Orthorhombic ReIr5 from first principles

ReIr5 was built from MnIr5 (Cmmm) by replacing Mn by Re.

Method
The geometry is from r2SCAN (our DFT code, 500 eV cutoff) under symmetry constraints. Values from the hybrid HSE06 (our DFT code), PBEsol (our DFT code) and the machine-learned potential PET-OMAD-S follow a separate relaxation.

Computing times, on virtual CPUs of a shared AMD EPYC server
Method | k-points | One run
r2SCAN (our DFT code) | 11×11×10 | 97 s on 1 CPU
r2SCAN (VASP) | 11×11×10 | not given
PBEsol (our DFT code) | 11×11×10 | 62 s on 1 CPU
r2SCAN+SOC (our DFT code) | 11×11×10 | 72 s on 4 CPUs
OFR2 (VASP) | 11×11×10 | not given
HSE06 (our DFT code) | 9×9×8 | 38 s on 8 CPUs
HSEsol (our DFT code) | 9×9×8 | 40 s on 8 CPUs
PET-OMAD-S | n/a | under 1 s on 1 CPU
One run is the wall time to compute the 6-atom cell from scratch, at fixed geometry with those k-points, plus any analysis of its bands, orbitals and charges, which differs between methods.

HSE06 tends to make a metal's bands too wide and its moments too large, so a GGA is often nearer to measurement. The density of states is a broadened average over interpolated bands, and can be 20% or more from the value at the Fermi level itself.

Properties
Property | r2SCAN | HSE06 | PBEsol | PET-OMAD-S
Formation energy (eV/atom) | −0.111 | −0.145 | −0.106 | −0.100
Volume per atom (Å³) | 14.26 | 14.05 | 14.11 | 14.11
Bulk modulus (GPa) | n/a | 397 | 387 | 361
Density of states at E_F (states/eV per atom) | 0.74 | 0.57 | 0.77 | n/a
Shear modulus (GPa) | n/a | 255 | 243 | 228
Debye temperature from elasticity (K) | n/a | 459 | 449 | 435
Highest phonon at Γ (cm⁻¹) | 207 | 218 | 207 | 206

It has no band gap in r2SCAN, and the states at the Fermi level are mainly Ir d and Re d. It has none in HSE06 or HSEsol either.

Stability
At 0 K, r2SCAN finds no imaginary vibration at the zone centre.

Structure
The crystal is orthorhombic (Cmmm). Its primitive cell in fractional coordinates:
a, b, c = 6.073, 6.073, 3.859 Å; α, β, γ = 90°, 90°, 143.05°
Re 0 0 0
Ir 0.5 0.5 0.5
Ir 0.6602 0.3398 0
Ir 0.3398 0.6602 0
Ir 0.8348 0.1652 0.5
Ir 0.1652 0.8348 0.5